Relaxed structures: Al3GaO6

In Al3GaO6, one O atom in 24 (site 3 of 6) was replaced by H or N. All runs used one cell of 40 atoms, in which the atoms and the lattice relaxed.

H substituting for O (site 3 of 6) in Al3GaO6 (Cm), 1 in 24, relaxed in r2SCAN:
40
Lattice="-6.654 2.7817 1.4959 -5.302 -2.7739 -4.4697 1.3448 -5.5506 5.9593" pbc="T T T"
Al -7.369 -2.05 -3.119
Al -6.06 -4.39 -1.478
O -7.151 -2.958 -1.479
Al -4.709 -1.115 -1.472
Ga -9.952 -0.802 -1.477
H -7.856 -0.333 -1.477
O -3.505 -2.399 -1.415
O -1.787 -0.317 -0.099
O -4.267 -6.853 -0.009
O -5.11 -4.236 0.002
Ga -3.225 -3.673 0.001
O -5.665 -1.318 0.015
O -6.384 1.304 0.01
O -9.25 -2.273 0.141
Al -7.389 -2.028 0.145
O -3.934 0.482 1.354
Al -3.317 -6.667 1.471
O -6.49 -6.182 1.496
O -2.666 -4.991 1.51
Al -5.984 -4.457 1.517
O -3.466 -2.454 1.492
O 0.135 -1.447 1.494
Al -4.651 -1.148 1.476
O -7.849 -0.632 1.494
Al -7.352 1.091 1.466
O -7.077 -3.084 1.58
O -8.769 -5.165 2.922
O -4.28 -6.884 2.967
O -5.041 -4.254 2.984
Ga -3.199 -3.662 2.979
O -1.22 -3.362 2.985
Al -7.385 -1.875 3.004
O -5.577 -1.278 2.984
O -2.673 -5.001 4.445
Al -0.747 -4.673 4.438
Al -5.954 -4.307 4.476
O -7.102 -2.996 4.464
O -3.463 -2.451 4.468
Al -4.645 -1.136 4.487
Ga -3.188 -3.663 5.971

H substituting for O (site 3 of 6) in Al3GaO6 (Cm), 1 in 24, relaxed in PBEsol:
40
Lattice="-6.6504 2.7956 1.4962 -5.2958 -2.7755 -4.4791 1.3506 -5.5688 5.9723" pbc="T T T"
Al -7.352 -2.022 -3.113
Al -6.063 -4.401 -1.483
O -7.132 -2.95 -1.485
Al -4.676 -1.121 -1.479
Ga -9.946 -0.838 -1.486
H -7.859 -0.391 -1.488
O -3.457 -2.412 -1.449
O -1.81 -0.312 -0.084
O -4.241 -6.872 -0.008
O -5.104 -4.239 0
Ga -3.223 -3.671 0.002
O -5.634 -1.312 0.014
O -6.402 1.307 0.003
O -9.256 -2.226 0.052
Al -7.367 -2.013 0.133
O -3.95 0.542 1.443
Al -3.287 -6.689 1.479
O -6.47 -6.203 1.502
O -2.664 -4.997 1.502
Al -5.992 -4.463 1.515
O -3.433 -2.438 1.496
O 0.146 -1.467 1.494
Al -4.632 -1.132 1.487
O -7.835 -0.639 1.488
Al -7.37 1.1 1.469
O -7.098 -3.089 1.572
O -4.255 -6.898 2.977
O -8.728 -5.187 2.952
O -5.051 -4.269 2.995
Ga -3.201 -3.667 2.986
O -1.204 -3.383 2.992
Al -7.381 -1.875 3.008
O -5.574 -1.29 2.987
O -2.669 -5.005 4.47
Al -0.741 -4.68 4.453
Al -5.98 -4.334 4.483
O -7.118 -3.006 4.475
O -3.429 -2.436 4.476
Al -4.631 -1.128 4.486
Ga -3.192 -3.664 5.975

N substituting for O (site 3 of 6) in Al3GaO6 (Cm), 1 in 24, spin-polarized, relaxed in r2SCAN:
40
Lattice="-6.6527 2.7413 1.4777 -5.3205 -2.7796 -4.4178 1.3243 -5.5247 5.8972" pbc="T T T"
Al -7.416 -1.921 -2.937
Al -6.041 -4.428 -1.461
O -7.166 -3.094 -1.467
O -3.468 -2.454 -1.483
Al -4.656 -1.144 -1.474
Ga -9.942 -0.958 -1.463
N -7.794 -0.623 -1.475
O -5.084 -4.245 0.005
Ga -3.232 -3.659 0.009
O -9.367 -2.25 0.006
Al -7.429 -1.927 0
O -5.608 -1.342 -0.005
O -1.842 -0.277 -0.001
O -6.4 1.316 0.022
Al -3.322 -6.668 1.485
O -6.555 -6.145 1.451
O -2.689 -4.989 1.479
Al -6.034 -4.419 1.48
O -10.927 -4.114 1.494
O -7.157 -3.061 1.479
O -3.469 -2.431 1.469
O 0.208 -1.473 1.471
Al -4.67 -1.151 1.475
O -7.89 -0.63 1.502
O -4.039 0.535 1.479
Al -7.386 1.098 1.467
O -5.069 -4.207 2.937
Ga -3.224 -3.648 2.949
Al -7.416 -1.906 2.948
O -5.615 -1.326 2.95
O -4.275 -6.87 2.951
O -8.774 -5.225 2.982
O -1.236 -3.365 2.954
O -2.696 -4.99 4.424
Al -0.765 -4.646 4.43
Al -6.01 -4.354 4.424
O -7.145 -3.023 4.428
O -3.48 -2.438 4.43
Al -4.676 -1.154 4.429
Ga -3.223 -3.652 5.902

N substituting for O (site 3 of 6) in Al3GaO6 (Cm), 1 in 24, spin-polarized, relaxed in PBEsol:
40
Lattice="-6.6458 2.7523 1.4789 -5.316 -2.7833 -4.4402 1.3311 -5.537 5.9207" pbc="T T T"
Al -7.421 -1.919 -2.956
Al -6.029 -4.431 -1.476
O -7.167 -3.095 -1.481
O -3.448 -2.452 -1.492
Al -4.649 -1.143 -1.486
Ga -9.9 -0.946 -1.483
N -7.808 -0.629 -1.479
O -4.266 -6.869 0.012
O -5.077 -4.249 0.001
Ga -3.223 -3.667 0.005
O -9.356 -2.248 0.009
Al -7.421 -1.92 -0.006
O -5.598 -1.351 -0.01
O -1.846 -0.276 -0.001
O -6.397 1.322 0.014
Al -3.316 -6.678 1.486
O -6.54 -6.16 1.452
O -2.685 -4.993 1.484
Al -6.032 -4.424 1.482
O -7.154 -3.059 1.479
O -3.448 -2.434 1.471
O 0.226 -1.469 1.476
Al -4.661 -1.155 1.477
O -7.871 -0.628 1.505
O -4.039 0.536 1.469
Al -7.374 1.109 1.472
O -5.064 -4.216 2.946
O -4.269 -6.884 2.962
O -8.753 -5.225 2.977
Ga -3.217 -3.653 2.957
O -1.224 -3.374 2.963
Al -7.404 -1.905 2.956
O -5.603 -1.328 2.958
O -2.689 -4.994 4.436
Al -0.759 -4.657 4.445
Al -6.011 -4.372 4.439
O -7.142 -3.026 4.441
O -3.455 -2.438 4.442
Al -4.663 -1.156 4.442
Ga -3.216 -3.658 5.918
